Relaxed structures: CdHg2Te3

In CdHg2Te3, one Cd atom in 4 (site 1 of 2) was replaced by Zn, Au or Bi. All runs used one cell of 24 atoms, in which the atoms and the lattice relaxed.

CdHg2Te3 (Pm), relaxed in r2SCAN (our DFT code):
{"group": "Pm", "cell": {"a": 8.045, "b": 4.648, "c": 11.375, "beta": 90.01}, "sites": [["Cd", "1a", 0.9992, 0, 0.0001], ["Cd", "1b", 0.1661, 0.5, 0.667], ["Hg", "1a", 0.3335, 0, 0.3336], ["Hg", "1a", 0.6668, 0, 0.6662], ["Hg", "1b", 0.4993, 0.5, 0.9998], ["Hg", "1b", 0.8337, 0.5, 0.333], ["Te", "1a", 0.001, 0, 0.7503], ["Te", "1a", 0.3326, 0, 0.0836], ["Te", "1a", 0.6672, 0, 0.4164], ["Te", "1b", 0.167, 0.5, 0.4174], ["Te", "1b", 0.4999, 0.5, 0.7497], ["Te", "1b", 0.8336, 0.5, 0.0828]]}

CdHg2Te3 (Pm), relaxed in PBEsol (our DFT code):
{"group": "Pm", "cell": {"a": 7.965, "b": 4.603, "c": 11.261, "beta": 90.01}, "sites": [["Cd", "1a", 0.1661, 0, 0.6671], ["Cd", "1b", 0.9994, 0.5, 0.0001], ["Hg", "1a", 0.4993, 0, 0.9998], ["Hg", "1a", 0.8338, 0, 0.333], ["Hg", "1b", 0.3334, 0.5, 0.3337], ["Hg", "1b", 0.6668, 0.5, 0.6663], ["Te", "1a", 0.167, 0, 0.4175], ["Te", "1a", 0.4998, 0, 0.7496], ["Te", "1a", 0.8336, 0, 0.0827], ["Te", "1b", 0.0008, 0.5, 0.7503], ["Te", "1b", 0.3327, 0.5, 0.0836], ["Te", "1b", 0.6673, 0.5, 0.4164]]}

CdHg2Te3 (Pm), relaxed in SOGGA (VASP):
{"group": "Pm", "cell": {"a": 7.936, "b": 4.587, "c": 11.219, "beta": 90.01}, "sites": [["Cd", "1a", 0.9993, 0, 0.0002], ["Cd", "1b", 0.1662, 0.5, 0.667], ["Hg", "1a", 0.3337, 0, 0.3336], ["Hg", "1a", 0.6667, 0, 0.6663], ["Hg", "1b", 0.4992, 0.5, 0.9998], ["Hg", "1b", 0.8338, 0.5, 0.3332], ["Te", "1a", 0.0006, 0, 0.7502], ["Te", "1a", 0.3328, 0, 0.0835], ["Te", "1a", 0.6673, 0, 0.4165], ["Te", "1b", 0.1672, 0.5, 0.4171], ["Te", "1b", 0.5, 0.5, 0.7497], ["Te", "1b", 0.8333, 0.5, 0.0829]]}

CdHg2Te3 (Pm), relaxed in HSE06 (our DFT code):
{"group": "Pm", "cell": {"a": 8.029, "b": 4.64, "c": 11.355, "beta": 90.03}, "sites": [["Cd", "1a", 0.999, 0, 0.0003], ["Cd", "1b", 0.1662, 0.5, 0.6669], ["Hg", "1a", 0.3339, 0, 0.3333], ["Hg", "1a", 0.6667, 0, 0.6666], ["Hg", "1b", 0.4996, 0.5, 0.0003], ["Hg", "1b", 0.8339, 0.5, 0.3332], ["Te", "1a", 0.0003, 0, 0.7501], ["Te", "1a", 0.333, 0, 0.0832], ["Te", "1a", 0.6671, 0, 0.4165], ["Te", "1b", 0.1672, 0.5, 0.4167], ["Te", "1b", 0.5001, 0.5, 0.7499], ["Te", "1b", 0.8331, 0.5, 0.0833]]}

CdHg2Te3 (Pm), relaxed in r2SCANh+SOC (our DFT code):
{"group": "Pm", "cell": {"a": 7.994, "b": 4.62, "c": 11.311, "beta": 90.01}, "sites": [["Cd", "1a", 0.9988, 0, 0.0004], ["Cd", "1b", 0.1663, 0.5, 0.6663], ["Hg", "1a", 0.3341, 0, 0.3329], ["Hg", "1a", 0.6664, 0, 0.6665], ["Hg", "1b", 0.4998, 0.5, 0.0001], ["Hg", "1b", 0.8334, 0.5, 0.3338], ["Te", "1a", 0.3336, 0, 0.0832], ["Te", "1a", 0.667, 0, 0.4168], ["Te", "1a", 0, 0, 0.75], ["Te", "1b", 0.1674, 0.5, 0.4159], ["Te", "1b", 0.5006, 0.5, 0.7501], ["Te", "1b", 0.8326, 0.5, 0.084]]}

CdHg2Te3 (Pm), relaxed in optB88-vdW (CP2K):
{"group": "Pm", "cell": {"a": 8.179, "b": 4.727, "c": 11.566, "beta": 90.03}, "sites": [["Cd", "1a", 0.9995, 0, 0.9997], ["Cd", "1b", 0.1658, 0.5, 0.6679], ["Hg", "1a", 0.3324, 0, 0.3344], ["Hg", "1a", 0.6682, 0, 0.6665], ["Hg", "1b", 0.499, 0.5, 0.9997], ["Hg", "1b", 0.8339, 0.5, 0.3317], ["Te", "1a", 0.0027, 0, 0.7508], ["Te", "1a", 0.3312, 0, 0.0838], ["Te", "1a", 0.6673, 0, 0.416], ["Te", "1b", 0.1662, 0.5, 0.4193], ["Te", "1b", 0.4988, 0.5, 0.7491], ["Te", "1b", 0.835, 0.5, 0.0811]]}

Zn substituting for Cd (site 1 of 2) in CdHg2Te3 (Pm), 1 in 4, relaxed in r2SCAN (our DFT code):
24
Lattice="-7.9935 4.6212 -0.0019 7.9935 4.6212 0.0019 -0.0028 -4.6212 -11.3095" pbc="T T T"
Hg 4 -2.299 -11.303
Cd 0.009 0 -11.295
Hg 4 2.299 -11.303
Zn 0.002 4.621 -11.3
Te 1.27 -2.411 -10.439
Te 5.449 0 -10.402
Te 1.27 2.411 -10.439
Te -2.661 0 -10.35
Hg 1.319 -2.327 -7.602
Hg 1.319 2.327 -7.602
Hg -2.661 0 -7.519
Hg -2.641 4.621 -7.546
Te 2.647 0 -6.646
Te -1.324 2.304 -6.557
Te 6.669 2.317 -6.555
Te 2.653 4.621 -6.605
Hg 2.618 0 -3.801
Hg 2.665 4.621 -3.776
Cd -1.317 2.287 -3.722
Cd -1.317 6.956 -3.722
Te -4.006 2.319 -2.837
Te 3.988 2.302 -2.835
Te -0.007 4.621 -2.814
Te -0.006 0 -2.666

Zn substituting for Cd (site 1 of 2) in CdHg2Te3 (Pm), 1 in 4, relaxed in PBEsol (our DFT code):
24
Lattice="-7.9172 4.5775 -0.0038 7.9172 4.5775 0.0038 -0.0054 -4.5775 -11.2038" pbc="T T T"
Hg 3.958 -2.277 -11.197
Cd 0.008 0 -11.191
Hg 3.958 2.277 -11.197
Zn -0.002 4.577 -11.193
Te 1.258 -2.385 -10.338
Te -2.638 0 -10.256
Te 5.39 0 -10.303
Te 1.258 2.385 -10.338
Hg 1.302 -2.302 -7.527
Hg -2.637 0 -7.452
Hg 1.302 2.302 -7.527
Hg -2.625 4.577 -7.479
Te 2.619 0 -6.577
Te -1.316 2.284 -6.498
Te 6.601 2.293 -6.494
Te 2.626 4.577 -6.545
Hg 2.6 0 -3.758
Cd -1.303 2.263 -3.69
Hg 2.637 4.577 -3.742
Cd -1.303 6.892 -3.69
Te -3.965 2.295 -2.812
Te 3.952 2.283 -2.808
Te -0.008 4.577 -2.79
Te -0.002 0 -2.645

Zn substituting for Cd (site 1 of 2) in CdHg2Te3 (Pm), 1 in 4, relaxed in SOGGA (VASP):
24
Lattice="-7.8875 4.5614 -0.0038 7.8875 4.5614 0.0038 -0.0054 -4.5614 -11.1624" pbc="T T T"
Hg 3.944 -2.269 -11.156
Hg 3.944 2.269 -11.156
Cd 0.011 0 -11.15
Zn -0.002 4.561 -11.147
Te 1.255 -2.378 -10.299
Te 5.369 0 -10.264
Te 1.255 2.378 -10.299
Te -2.629 0 -10.22
Hg 1.297 -2.294 -7.498
Hg 1.297 2.294 -7.498
Hg -2.616 4.561 -7.451
Hg -2.628 0 -7.427
Te 2.607 0 -6.553
Te -1.312 2.276 -6.475
Te 6.575 2.285 -6.471
Te 2.615 4.561 -6.521
Hg 2.59 0 -3.745
Cd -1.298 2.253 -3.676
Hg 2.628 4.561 -3.729
Cd -1.298 6.87 -3.676
Te -3.952 2.287 -2.801
Te 3.935 2.274 -2.797
Te -0.006 4.561 -2.781
Te 0.001 0 -2.631

Zn substituting for Cd (site 1 of 2) in CdHg2Te3 (Pm), 1 in 4, relaxed in HSE06 (our DFT code):
24
Lattice="-7.9888 4.6179 0.0004 7.9888 4.6179 -0.0004 0.0006 -4.6179 -11.2964" pbc="T T T"
Hg 3.998 -2.301 -11.289
Zn -7.981 0 -11.285
Cd 0.015 0 -11.284
Hg 3.998 2.301 -11.289
Te 1.283 -2.4 -10.413
Te 5.433 0 -10.393
Te 1.283 2.4 -10.413
Te -2.658 0 -10.345
Hg 1.32 -2.323 -7.578
Hg 1.32 2.323 -7.578
Hg -2.663 0 -7.516
Hg -2.651 4.618 -7.54
Te 2.648 0 -6.626
Te -1.327 2.305 -6.567
Te 6.662 2.313 -6.567
Te 2.656 4.618 -6.599
Hg 2.632 0 -3.779
Hg 2.662 4.618 -3.771
Cd -1.316 2.287 -3.728
Cd -1.316 6.949 -3.728
Te -4.001 2.313 -2.83
Te 3.988 2.305 -2.831
Te -0.001 4.618 -2.818
Te 0.002 0 -2.681

Zn substituting for Cd (site 1 of 2) in CdHg2Te3 (Pm), 1 in 4, relaxed in r2SCANh+SOC (our DFT code):
24
Lattice="-7.9454 4.596 -0.0022 7.9454 4.596 0.0022 -0.0032 -4.596 -11.2558" pbc="T T T"
Hg 3.972 -2.286 -11.246
Zn -7.939 0 -11.245
Cd 0.015 0 -11.239
Hg 3.972 2.286 -11.246
Te 1.273 -2.395 -10.372
Te 5.404 0 -10.354
Te 1.273 2.395 -10.372
Te -2.652 0 -10.309
Hg 1.312 -2.314 -7.55
Hg 1.312 2.314 -7.55
Hg -2.653 0 -7.497
Hg -2.638 4.596 -7.517
Te 2.631 0 -6.604
Te 2.639 4.596 -6.569
Te -1.322 2.292 -6.547
Te 6.623 2.304 -6.545
Hg 2.612 0 -3.773
Hg 2.651 4.596 -3.754
Cd -1.31 2.274 -3.718
Cd 6.636 2.322 -3.716
Te -3.985 2.304 -2.82
Te 3.96 2.292 -2.817
Te 0 4.596 -2.807
Te 0.003 0 -2.662

Zn substituting for Cd (site 1 of 2) in CdHg2Te3 (Pm), 1 in 4, relaxed in optB88-vdW (CP2K):
24
Lattice="-8.1323 4.6999 -0.0056 8.1323 4.6999 0.0056 -0.008 -4.6999 -11.5078" pbc="T T T"
Hg 4.065 -2.336 -11.501
Cd -0.002 0 -11.495
Zn 8.123 0 -11.501
Hg 4.065 2.336 -11.501
Te 1.277 -2.45 -10.638
Te 5.548 0 -10.575
Te 1.277 2.45 -10.638
Te -2.705 0 -10.529
Hg 1.336 -2.369 -7.75
Hg 1.336 2.369 -7.75
Hg -2.683 4.7 -7.667
Hg -2.705 0 -7.643
Te 2.689 0 -6.769
Te -1.343 2.343 -6.653
Te 2.695 4.7 -6.72
Te 6.79 2.357 -6.647
Hg 2.654 0 -3.869
Cd -1.336 2.328 -3.78
Hg 2.703 4.7 -3.833
Cd -1.336 7.072 -3.78
Te 4.066 2.338 -2.889
Te -4.066 2.362 -2.895
Te -0.019 4.7 -2.855
Te -0.019 0 -2.716

Au substituting for Cd (site 1 of 2) in CdHg2Te3 (Pm), 1 in 4, relaxed in r2SCAN (our DFT code):
24
Lattice="-7.9688 4.6145 0.0005 7.9688 4.6145 -0.0005 0.0008 -4.6145 -11.3749" pbc="T T T"
Hg 3.958 -2.268 -11.343
Cd 0.023 0 -11.35
Hg 3.958 2.268 -11.343
Te 1.273 -2.386 -10.462
Te 5.414 0 -10.453
Te 1.273 2.386 -10.462
Te -2.663 0 -10.42
Hg 1.342 -2.298 -7.656
Hg 1.342 2.298 -7.656
Hg -2.66 0 -7.585
Hg 5.328 0 -7.639
Te 2.667 0 -6.639
Te -1.317 2.31 -6.619
Te 6.652 2.305 -6.62
Te 2.643 4.614 -6.624
Hg 2.594 0 -3.798
Cd -1.304 2.293 -3.784
Hg 2.681 4.614 -3.784
Cd -1.304 6.936 -3.784
Te -3.978 2.323 -2.822
Te 3.991 2.291 -2.823
Te 0.002 4.614 -2.816
Te -0.02 0 -2.748
Au -0.009 0 -0.022

Au substituting for Cd (site 1 of 2) in CdHg2Te3 (Pm), 1 in 4, relaxed in PBEsol (our DFT code):
24
Lattice="-7.9053 4.571 -0.0071 7.9053 4.571 0.0071 -0.0101 -4.571 -11.2521" pbc="T T T"
Hg 3.917 -2.245 -11.218
Cd 0.016 0 -11.227
Hg 3.917 2.245 -11.218
Te 1.253 -2.366 -10.349
Te -2.651 0 -10.32
Te 5.363 0 -10.336
Te 1.253 2.366 -10.349
Hg 1.319 -2.277 -7.562
Hg 1.319 2.277 -7.562
Hg -2.642 0 -7.514
Hg 5.272 0 -7.543
Te 2.634 0 -6.564
Te -1.316 2.288 -6.551
Te 2.618 4.571 -6.557
Te 6.59 2.283 -6.544
Hg 2.581 0 -3.75
Cd -1.297 2.268 -3.743
Cd 6.608 2.303 -3.736
Hg 2.651 4.571 -3.746
Te -3.948 2.298 -2.798
Te 3.957 2.273 -2.791
Te -0.002 4.571 -2.79
Te -0.018 0 -2.713
Au -0.005 0 -0.015

Au substituting for Cd (site 1 of 2) in CdHg2Te3 (Pm), 1 in 4, relaxed in SOGGA (VASP):
24
Lattice="-7.8705 4.552 -0.0062 7.8705 4.552 0.0062 -0.0088 -4.552 -11.217" pbc="T T T"
Hg 3.901 -2.235 -11.183
Cd 0.019 0 -11.193
Hg 3.901 2.235 -11.183
Te 1.247 -2.36 -10.315
Te -2.64 0 -10.287
Te 5.343 0 -10.305
Te 1.247 2.36 -10.315
Hg 1.314 -2.268 -7.54
Hg -2.631 0 -7.491
Hg 5.248 0 -7.524
Hg 1.314 2.268 -7.54
Te 2.623 0 -6.543
Te -1.31 2.279 -6.532
Te 6.56 2.273 -6.526
Te 2.607 4.552 -6.534
Hg 2.569 0 -3.741
Cd -1.291 2.257 -3.734
Cd 6.579 2.295 -3.728
Hg 2.641 4.552 -3.734
Te -3.932 2.289 -2.786
Te 3.939 2.263 -2.78
Te -0.001 4.552 -2.781
Te -0.016 0 -2.698
Au -0.003 0 -0.016

Au substituting for Cd (site 1 of 2) in CdHg2Te3 (Pm), 1 in 4, relaxed in HSE06 (our DFT code):
24
Lattice="-7.9736 4.6168 -0.0013 7.9736 4.6168 0.0013 -0.0017 -4.6168 -11.3171" pbc="T T T"
Hg 3.959 -2.261 -11.268
Cd 0.032 0 -11.289
Hg 3.959 2.261 -11.268
Te 1.279 -2.378 -10.407
Te -2.67 0 -10.389
Te 5.411 0 -10.407
Te 1.279 2.378 -10.407
Hg 1.338 -2.299 -7.604
Hg -2.664 0 -7.563
Hg 5.317 0 -7.591
Hg 1.338 2.299 -7.604
Te 2.663 0 -6.6
Te -1.324 2.309 -6.605
Te 6.65 2.307 -6.603
Te 2.648 4.617 -6.6
Hg 2.604 0 -3.751
Cd -1.309 2.288 -3.763
Cd 6.665 2.329 -3.762
Hg 2.674 4.617 -3.761
Te -3.986 2.318 -2.812
Te 3.988 2.299 -2.811
Te 0 4.617 -2.818
Te -0.015 0 -2.743
Au -7.965 4.617 -0.007

Au substituting for Cd (site 1 of 2) in CdHg2Te3 (Pm), 1 in 4, relaxed in optB88-vdW (CP2K):
24
Lattice="-8.1006 4.6998 0.0098 8.1006 4.6998 -0.0098 0.0141 -4.6998 -11.5854" pbc="T T T"
Hg 4.042 -2.312 -11.565
Cd 0.034 0 -11.558
Hg 4.042 2.312 -11.565
Te 1.295 -2.431 -10.672
Te 1.295 2.431 -10.672
Te -2.685 0 -10.604
Te 5.529 0 -10.643
Hg 1.369 -2.342 -7.807
Hg 1.369 2.342 -7.807
Hg -2.663 4.7 -7.758
Hg -2.693 0 -7.713
Te 2.719 0 -6.775
Te 6.776 2.349 -6.729
Te -1.325 2.35 -6.719
Te 2.69 4.7 -6.75
Hg 2.638 0 -3.88
Hg 2.718 4.7 -3.853
Cd -1.32 2.341 -3.846
Cd -1.32 7.058 -3.846
Te 4.068 2.332 -2.885
Te -4.032 2.368 -2.875
Te -0.008 4.7 -2.856
Te -0.029 0 -2.805
Au -0.011 0 -0.042

Bi substituting for Cd (site 1 of 2) in CdHg2Te3 (Pm), 1 in 4, relaxed in r2SCAN (our DFT code):
24
Lattice="-8.1164 4.7076 -0.0247 8.1164 4.7076 0.0247 -0.0349 -4.7076 -11.5139" pbc="T T T"
Te 1.394 -2.223 -10.474
Te -2.707 0 -10.519
Te 5.269 0 -10.49
Te 1.394 2.223 -10.474
Hg -2.731 0 -7.651
Hg -6.816 2.34 -7.559
Hg -2.711 4.708 -7.609
Hg 1.3 2.367 -7.534
Te 2.675 0 -6.743
Te -1.411 2.347 -6.706
Te 6.706 2.36 -6.681
Te 2.68 4.708 -6.73
Cd -1.41 2.391 -3.859
Hg -5.27 4.708 -3.935
Hg 2.651 4.708 -3.882
Cd -1.41 7.024 -3.859
Te -0.003 0 -3.102
Te -4.096 2.327 -2.904
Te 4.02 2.38 -2.88
Te -0.049 4.708 -2.887
Hg -3.994 2.43 -0.067
Hg -3.994 6.985 -0.067
Bi -8.082 4.708 -0.046
Cd -0.024 4.708 -0.048

Bi substituting for Cd (site 1 of 2) in CdHg2Te3 (Pm), 1 in 4, relaxed in PBEsol (our DFT code):
24
Lattice="-8.044 4.6569 -0.0115 8.044 4.6569 0.0115 -0.0164 -4.6569 -11.3807" pbc="T T T"
Te 1.407 -2.189 -10.359
Te -2.667 0 -10.393
Te 5.208 0 -10.362
Te 1.407 2.189 -10.359
Hg -2.701 0 -7.552
Hg -6.736 2.315 -7.48
Hg 1.308 2.342 -7.469
Hg -2.681 4.657 -7.502
Te 2.663 0 -6.659
Te 2.671 4.657 -6.652
Te -1.375 2.319 -6.633
Te 6.668 2.338 -6.621
Hg -5.252 4.657 -3.856
Cd -1.385 2.372 -3.816
Hg 2.644 4.657 -3.83
Cd -1.385 6.942 -3.816
Te 0.001 0 -3.063
Te -4.043 2.303 -2.872
Te 4.001 2.354 -2.86
Te -0.027 4.657 -2.86
Hg -3.965 2.403 -0.064
Cd -0.036 4.657 -0.052
Hg -3.965 6.911 -0.064
Bi -8.029 4.657 -0.017

Bi substituting for Cd (site 1 of 2) in CdHg2Te3 (Pm), 1 in 4, relaxed in SOGGA (VASP):
24
Lattice="-8.0147 4.6384 -0.0111 8.0147 4.6384 0.0111 -0.0157 -4.6384 -11.3324" pbc="T T T"
Te 1.407 -2.179 -10.308
Te -2.656 0 -10.346
Te 5.188 0 -10.324
Te 1.407 2.179 -10.308
Hg -2.695 0 -7.518
Hg -2.673 4.638 -7.479
Hg -6.715 2.306 -7.444
Hg 1.3 2.333 -7.433
Te 2.654 0 -6.635
Te -1.374 2.311 -6.608
Te 6.64 2.328 -6.597
Te 2.659 4.638 -6.622
Cd -1.38 2.362 -3.799
Hg -5.228 4.638 -3.843
Hg 2.634 4.638 -3.812
Cd -1.38 6.915 -3.799
Te 0.008 0 -3.059
Te -4.029 2.293 -2.858
Te 3.985 2.345 -2.847
Te -0.025 4.638 -2.848
Hg -3.951 2.395 -0.061
Hg -3.951 6.882 -0.061
Bi -7.994 4.638 -0.02
Cd -0.032 4.638 -0.05

Bi substituting for Cd (site 1 of 2) in CdHg2Te3 (Pm), 1 in 4, relaxed in HSE06 (our DFT code):
24
Lattice="-8.0927 4.7078 -0.0342 8.0927 4.7078 0.0342 -0.0483 -4.7078 -11.53" pbc="T T T"
Te 1.377 -2.218 -10.487
Te -2.74 0 -10.543
Te 5.246 0 -10.499
Te 1.377 2.218 -10.487
Hg -2.737 0 -7.669
Hg -6.784 2.35 -7.589
Hg 1.308 2.358 -7.555
Hg -2.707 4.708 -7.626
Te 2.664 0 -6.727
Te -1.406 2.347 -6.73
Te 6.686 2.361 -6.696
Te 2.656 4.708 -6.717
Cd -1.406 2.396 -3.882
Hg -5.308 4.708 -3.925
Hg 2.668 4.708 -3.861
Cd -1.406 7.02 -3.882
Te -0.029 0 -3.083
Te -4.091 2.342 -2.913
Te 4.001 2.366 -2.879
Te -0.043 4.708 -2.896
Hg -3.977 2.413 -0.08
Cd -0.041 4.708 -0.051
Hg -3.977 7.003 -0.08
Bi -8.046 4.708 -0.04

Bi substituting for Cd (site 1 of 2) in CdHg2Te3 (Pm), 1 in 4, relaxed in optB88-vdW (CP2K):
24
Lattice="-8.245 4.7857 -0.0287 8.245 4.7857 0.0287 -0.0406 -4.7857 -11.7059" pbc="T T T"
Te 1.413 -2.241 -10.654
Te -2.737 0 -10.691
Te 5.369 0 -10.672
Te 1.413 2.241 -10.654
Hg -2.764 0 -7.772
Hg -2.743 4.786 -7.751
Hg -6.933 2.387 -7.71
Hg 1.312 2.399 -7.681
Te 2.723 0 -6.852
Te 2.718 4.786 -6.857
Te -1.435 2.386 -6.788
Te 6.81 2.4 -6.759
Hg -5.379 4.786 -3.989
Hg 2.671 4.786 -3.959
Cd -1.44 2.431 -3.904
Cd -1.44 7.14 -3.904
Te -0.02 0 -3.154
Te -4.163 2.358 -2.961
Te 4.082 2.427 -2.932
Te -0.067 4.786 -2.93
Hg -4.055 2.47 -0.07
Bi -8.19 4.786 -0.053
Cd -0.022 4.786 -0.056
Hg -4.055 7.102 -0.07
